Relaxed structures: Au5Al

One point defect at a time was put into Au5Al: Al vacancy; Al-on-Au antisite (next to 2 Al and 10 Au); H interstitial. The perfect cell has 36 atoms. Its lattice was held, and the atoms relaxed.

Au5Al (P-62m), relaxed in PBEsol:
{"group": "P-62m", "cell": {"a": 4.97, "c": 4.664}, "sites": [["Al", "1a", 0, 0, 0], ["Au", "2c", "1/3", "2/3", 0], ["Au", "3g", 0, 0.6765, 0.5]]}

A neutral Al vacancy in Au5Al (P-62m), 36-atom cell, relaxed in PBEsol:
{"group": "P-6m2", "cell": {"a": 8.608, "c": 9.328}, "sites": [["Al", "1b", 0, 0, 0.5], ["Al", "1c", "1/3", "2/3", 0], ["Al", "1d", "1/3", "2/3", 0.5], ["Al", "1e", "2/3", "1/3", 0], ["Al", "1f", "2/3", "1/3", 0.5], ["Au", "6l", 0.0013, 0.3298, 0], ["Au", "6m", 0.3353, 0.001, 0.5], ["Au", "6n", 0.1081, 0.2161, 0.2508], ["Au", "6n", 0.1172, 0.5586, 0.248], ["Au", "6n", 0.4497, 0.2248, 0.2468]]}

A neutral Al-on-Au antisite (next to 2 Al and 10 Au) in Au5Al (P-62m), 36-atom cell, relaxed in PBEsol:
{"group": "Amm2", "cell": {"a": 9.328, "b": 8.608, "c": 14.909}, "sites": [["Al", "2b", 0.5, 0, 0.2128], ["Al", "4c", 0.2424, 0, 0.3396], ["Al", "4c", 0.2503, 0, 0.9994], ["Al", "4c", 0.2509, 0, 0.6668], ["Au", "2a", 0, 0, 0.2276], ["Au", "2a", 0, 0, 0.5606], ["Au", "2a", 0, 0, 0.8945], ["Au", "2b", 0.5, 0, 0.552], ["Au", "2b", 0.5, 0, 0.8906], ["Au", "4d", 0, 0.1621, 0.0574], ["Au", "4d", 0, 0.1626, 0.7219], ["Au", "4d", 0, 0.1631, 0.3902], ["Au", "4e", 0.5, 0.1558, 0.3733], ["Au", "4e", 0.5, 0.1606, 0.7167], ["Au", "4e", 0.5, 0.1613, 0.0524], ["Au", "8f", 0.2497, 0.1657, 0.8344], ["Au", "8f", 0.2519, 0.1684, 0.5015], ["Au", "8f", 0.2557, 0.1619, 0.1707]]}

A neutral H interstitial in Au5Al (P-62m), 36-atom cell, relaxed in PBEsol:
37
Lattice="7.4543 4.3038 0 7.4543 -4.3038 0 0 0 -9.3281" pbc="T T T"
Al 7.424 -4.251 -9.311
Au 9.875 -2.879 -9.294
Au 4.943 -2.81 -9.297
Au 2.446 -1.363 -9.311
Au 7.416 -1.382 -9.297
Au 12.464 -1.383 -9.294
Al 4.958 0.02 -9.309
Au 7.412 1.504 -9.311
Al 9.788 0.262 -9.249
Au 8.233 -2.877 -6.981
Au 10.726 -1.363 -6.958
Au 3.355 0.023 -6.987
Au 8.311 0.02 -6.974
Au 13.283 0.039 -6.981
Au 5.757 1.41 -6.987
Au 10.736 1.42 -6.974
Au 8.241 2.942 -6.952
Au 5.761 -1.371 -6.936
Al 9.906 0.057 -4.681
Au 2.454 1.397 -4.684
Au 5.018 2.877 -4.684
Al 7.441 -4.282 -4.648
Au 4.958 -2.861 -4.623
Au 7.453 -1.42 -4.623
Al 4.955 0.025 -4.639
Au 7.458 1.427 -4.644
Au 9.944 2.862 -4.644
Au 10.704 -1.325 -2.532
Au 8.238 -2.87 -2.302
Au 5.75 -1.352 -2.314
Au 3.34 0.049 -2.321
Au 8.301 0.043 -2.277
Au 13.275 0.038 -2.302
Au 5.742 1.436 -2.321
Au 10.721 1.44 -2.277
Au 8.234 2.953 -2.35
H 10.726 -1.363 -0.612
